Trigonal LuSc2N3 from first principles

The starting structure is that of ScN (Fm-3m), with 1/3 of the Sc replaced by Lu in one ordered arrangement.

How was it computed?
VASP relaxed the cell in PBEsol, with PBE PAW potentials (N, Sc_sv, Lu_3), a 520 eV cutoff, Gaussian smearing of 0.1 eV. A copy was also relaxed with the machine-learned potential MACE-MPA-0.

Computing times, on virtual CPUs of a shared server
Method | k-points | One run
PBEsol (VASP) | 14×14×5 | 3.1 min on 1 CPU
MACE-MPA-0 | n/a | under 1 s on 1 CPU
One run is the wall time to compute the 6-atom cell from scratch, at fixed geometry with those k-points, plus any analysis of its bands, orbitals and charges, which differs between methods.

The density of states is a broadened average over interpolated bands, and can be 20% or more from the value at the Fermi level itself.

Where are the atoms?
Trigonal, P-3m1 (No. 164), with a = 3.219 Å, c = 7.878 Å
N 2d (1/3, 2/3, 0.174), 1b (0, 0, 1/2)
Sc 2d (2/3, 1/3, 0.338)
Lu 1a (0, 0, 0)

What does the calculation predict?
Method | Formation energy (eV/atom) | Volume per atom (Å³) | Bulk modulus (GPa) | Density of states at E_F (states/eV per atom)
PBEsol | −2.069 | 11.78 | n/a | 0.03
MACE-MPA-0 | −1.938 | 12.15 | 196 | n/a

It has no band gap in PBEsol, and the states at the Fermi level are mainly N p and Sc d.

What is known of its stability?
At 0 K, MACE-MPA-0 finds no imaginary vibration in a supercell of 24 atoms.